Relaxed structures: LiH2OBr

One point defect at a time was put into LiH2OBr: Li vacancy (2-fold site); O interstitial. The perfect cell has 40 atoms. Its lattice was held, and the atoms relaxed.

A neutral O interstitial in LiH2OBr (Cmcm), 40-atom cell, relaxed in PBEsol (VASP):
41
Lattice="0 7.8395 0 -8.0224 0 0 4.0112 3.9198 7.7749" pbc="T T T"
O -4.045 1.973 0.078
O -7.913 5.795 0.083
Li -4.056 3.922 0.223
O -4.1 5.875 0.156
H -4.809 1.522 0.535
H -3.255 1.538 0.505
H -7.163 5.38 0.586
H -0.687 5.44 0.564
Li -0.051 2.438 1.823
Br -1.961 8.046 1.768
Br -6.047 8.106 1.921
Br -2.036 4.186 1.966
Br -5.972 4.126 2.119
Li -4.062 6.358 2.065
H -3.152 9.3 3.302
H -4.698 9.36 3.324
H -0.798 5.441 3.353
H 0.757 5.458 3.382
O -0.089 1.955 3.731
Li -0.045 7.842 3.665
O -0.033 5.893 3.81
O -3.902 9.715 3.804
O -3.973 6.022 3.993
Li -3.926 3.951 4.079
H 0.716 2.323 4.18
H -0.822 2.374 4.262
H -4.751 6.407 4.485
H -3.201 6.444 4.462
O -4.686 3.631 5.831
Br -1.696 3.72 5.831
Br 1.517 3.665 5.831
Li -0.108 5.859 5.831
Br -1.924 7.703 5.831
Br 1.933 7.664 5.831
Li -4.005 9.601 5.831
H -3.201 6.444 7.2
H 3.271 6.407 7.178
H -0.822 10.214 7.4
H 0.716 10.162 7.483
Li -3.926 3.951 7.584
O -3.973 6.022 7.67
